Cubic KW3 from first principles

KW3 was derived from K (Im-3m) by replacing 75% of the K by W in an ordered pattern.

Method
Structure relaxed by PBE in the program VASP. Relaxed separately: the machine-learned potential MACE-MPA-0.

Computing times, on virtual CPUs of a shared server
Method | k-points | One run
PBE (VASP) | 7×7×7 | not given
r2SCAN (GPAW) | 7×7×7 | 85 s on 2 CPUs
MACE-MPA-0 | n/a | under 1 s on 1 CPU
One run is the wall time to compute the 4-atom cell from scratch, at fixed geometry with those k-points, plus any analysis of its bands, orbitals and charges, which differs between methods.

PBE: This metal's shear constants change too much with the k-mesh or smearing to give. The plasma energy is the unscreened one, from the bands' slopes on the Fermi surface, which was sampled on a fine grid of its own, and not on the k-mesh. It is not the plasmon's energy, which is shifted by transitions between bands. Among metals that have been measured, Drude fits to optical data mostly come within 10% of such values for simple and noble metals. They are up to about 40% lower for transition metals and their compounds, and lower still for strongly correlated ones. Spin-orbit coupling can matter with W: in tests on metals with 5d elements, it lowered the plasma energy by 5% typically and 17% at most. The product ρλ of resistivity and mean free path follows from the Fermi surface alone, which was sampled on a fine grid of its own, and not on the k-mesh. It assumes one mean free path λ for all electrons, and gives neither ρ nor λ by itself. The smaller it is, the less resistivity a thin film's or wire's surfaces add. As a guide to real films it is rough: among metals that have been measured, fits to resistivity against thickness match it for some, and are larger for most, at times tenfold. Spin-orbit coupling can matter with W: in tests on W and Pt, it raised ρλ by 10 to 25%.

Structure
The crystal is cubic (Fm-3m). Its primitive cell in extended XYZ format, in Å:
4
Lattice="3.3047 3.3047 0 -3.3047 3.3047 0 0 -3.3047 3.3047" pbc="T T T"
K 0 0 0
W -1.652 1.652 1.652
W 0 3.305 0
W 1.652 1.652 1.652

Stability
At 0 K, PBE finds no imaginary vibration at the zone centre, though MACE-MPA-0 finds almost no stiffness against one strain. In PBE it is unstable against its elements.

Properties
Formation energy (eV/atom): PBE gives 1.765, MACE-MPA-0 gives 1.748
Volume per atom (Å³): PBE gives 18.05, MACE-MPA-0 gives 17.93
Drude plasma energy (mean over directions), in eV: PBE gives 5.23
Resistivity times mean free path, ρλ (mean over directions), in 10⁻¹⁶ Ω m²: PBE gives 9.20

It has no band gap in PBE, and the states at the Fermi level are mainly W d.